Relaxed structures: HgBe4SSe4

In HgBe4SSe4, every Hg atom was replaced by Mg or Cd. Each began in the structure of HgBe4SSe4, and the atoms and the lattice relaxed within its symmetry.

HgBe4SSe4 (R3m), relaxed in TPSS (VASP):
{"group": "R3m", "cell": {"a": 3.725, "c": 47.263}, "sites": [["Be", "3a", 0, 0, 0.0046], ["Be", "3a", 0, 0, 0.3958], ["Be", "3a", 0, 0, 0.608], ["Be", "3a", 0, 0, 0.7919], ["Hg", "3a", 0, 0, 0.2044], ["S", "3a", 0, 0, 0.0489], ["Se", "3a", 0, 0, 0.2595], ["Se", "3a", 0, 0, 0.443], ["Se", "3a", 0, 0, 0.6552], ["Se", "3a", 0, 0, 0.8388]]}

MgBe4SSe4 (R3m), relaxed in PBEsol (VASP):
{"group": "R3m", "cell": {"a": 3.678, "c": 46.012}, "sites": [["Be", "3a", 0, 0, 0.0042], ["Be", "3a", 0, 0, 0.3964], ["Be", "3a", 0, 0, 0.6067], ["Be", "3a", 0, 0, 0.7937], ["Mg", "3a", 0, 0, 0.2013], ["S", "3a", 0, 0, 0.0496], ["Se", "3a", 0, 0, 0.2572], ["Se", "3a", 0, 0, 0.4446], ["Se", "3a", 0, 0, 0.6547], ["Se", "3a", 0, 0, 0.8416]]}

MgBe4SSe4 (R3m), relaxed in TPSS (VASP):
{"group": "R3m", "cell": {"a": 3.713, "c": 46.385}, "sites": [["Be", "3a", 0, 0, 0.2061], ["Be", "3a", 0, 0, 0.3935], ["Be", "3a", 0, 0, 0.6035], ["Be", "3a", 0, 0, 0.9958], ["Mg", "3a", 0, 0, 0.7988], ["S", "3a", 0, 0, 0.9505], ["Se", "3a", 0, 0, 0.1581], ["Se", "3a", 0, 0, 0.3454], ["Se", "3a", 0, 0, 0.5553], ["Se", "3a", 0, 0, 0.743]]}

CdBe4SSe4 (R3m), relaxed in PBEsol (VASP):
{"group": "R3m", "cell": {"a": 3.693, "c": 46.463}, "sites": [["Be", "3a", 0, 0, 0.2075], ["Be", "3a", 0, 0, 0.3925], ["Be", "3a", 0, 0, 0.6041], ["Be", "3a", 0, 0, 0.9955], ["Cd", "3a", 0, 0, 0.797], ["S", "3a", 0, 0, 0.9507], ["Se", "3a", 0, 0, 0.1603], ["Se", "3a", 0, 0, 0.3449], ["Se", "3a", 0, 0, 0.5564], ["Se", "3a", 0, 0, 0.7413]]}

CdBe4SSe4 (R3m), relaxed in r2SCAN (VASP):
{"group": "R3m", "cell": {"a": 3.72, "c": 46.768}, "sites": [["Be", "3a", 0, 0, 0.0045], ["Be", "3a", 0, 0, 0.3961], ["Be", "3a", 0, 0, 0.6076], ["Be", "3a", 0, 0, 0.7926], ["Cd", "3a", 0, 0, 0.2029], ["S", "3a", 0, 0, 0.0492], ["Se", "3a", 0, 0, 0.2587], ["Se", "3a", 0, 0, 0.4436], ["Se", "3a", 0, 0, 0.6551], ["Se", "3a", 0, 0, 0.8397]]}

CdBe4SSe4 (R3m), relaxed in TPSS (VASP):
{"group": "R3m", "cell": {"a": 3.728, "c": 47.028}, "sites": [["Be", "3a", 0, 0, 0.0046], ["Be", "3a", 0, 0, 0.396], ["Be", "3a", 0, 0, 0.6078], ["Be", "3a", 0, 0, 0.7924], ["Cd", "3a", 0, 0, 0.203], ["S", "3a", 0, 0, 0.0491], ["Se", "3a", 0, 0, 0.2589], ["Se", "3a", 0, 0, 0.4435], ["Se", "3a", 0, 0, 0.6552], ["Se", "3a", 0, 0, 0.8395]]}
